Relaxed structures: Ba2OS

In Ba2OS, every Ba atom was replaced by Sr or Pb. Each began in the structure of Ba2OS, and the atoms and the lattice relaxed within its symmetry.

Ba2OS (R-3m), relaxed in LDA (GPAW):
{"group": "R-3m", "cell": {"a": 4.126, "c": 20.501}, "sites": [["Ba", "6c", 0, 0, 0.2386], ["O", "3b", 0, 0, 0.5], ["S", "3a", 0, 0, 0]]}

Ba2OS (R-3m), relaxed in WC (SIESTA):
{"group": "R-3m", "cell": {"a": 4.151, "c": 20.706}, "sites": [["Ba", "6c", 0, 0, 0.239], ["O", "3b", 0, 0, 0.5], ["S", "3a", 0, 0, 0]]}

Sr2OS (R-3m), relaxed in PBEsol (VASP):
{"group": "R-3m", "cell": {"a": 3.906, "c": 19.449}, "sites": [["O", "3b", 0, 0, 0.5], ["S", "3a", 0, 0, 0], ["Sr", "6c", 0, 0, 0.2393]]}

Sr2OS (R-3m), relaxed in WC (SIESTA):
{"group": "R-3m", "cell": {"a": 3.897, "c": 19.489}, "sites": [["O", "3b", 0, 0, 0.5], ["S", "3a", 0, 0, 0], ["Sr", "6c", 0, 0, 0.239]]}

Pb2OS (R-3m), unstable to distortion according to a learned potential, relaxed in LDA (GPAW):
{"group": "R-3m", "cell": {"a": 3.858, "c": 18.959}, "sites": [["O", "3b", 0, 0, 0.5], ["Pb", "6c", 0, 0, 0.2374], ["S", "3a", 0, 0, 0]]}

Pb2OS (R-3m), unstable to distortion according to a learned potential, relaxed in WC (SIESTA):
{"group": "R-3m", "cell": {"a": 3.908, "c": 19.348}, "sites": [["O", "3b", 0, 0, 0.5], ["Pb", "6c", 0, 0, 0.2377], ["S", "3a", 0, 0, 0]]}

Pb2OS (R-3m), held on the lattice of Ba2OS, relaxed in PBEsol (VASP):
{"group": "R-3m", "cell": {"a": 4.149, "c": 20.623}, "sites": [["O", "3b", 0, 0, 0.5], ["Pb", "6c", 0, 0, 0.2389], ["S", "3a", 0, 0, 0]]}

Pb2OS (R-3m), held on the lattice of Ba2OS, relaxed in WC (SIESTA):
{"group": "R-3m", "cell": {"a": 4.151, "c": 20.706}, "sites": [["O", "3b", 0, 0, 0.5], ["Pb", "6c", 0, 0, 0.2387], ["S", "3a", 0, 0, 0]]}
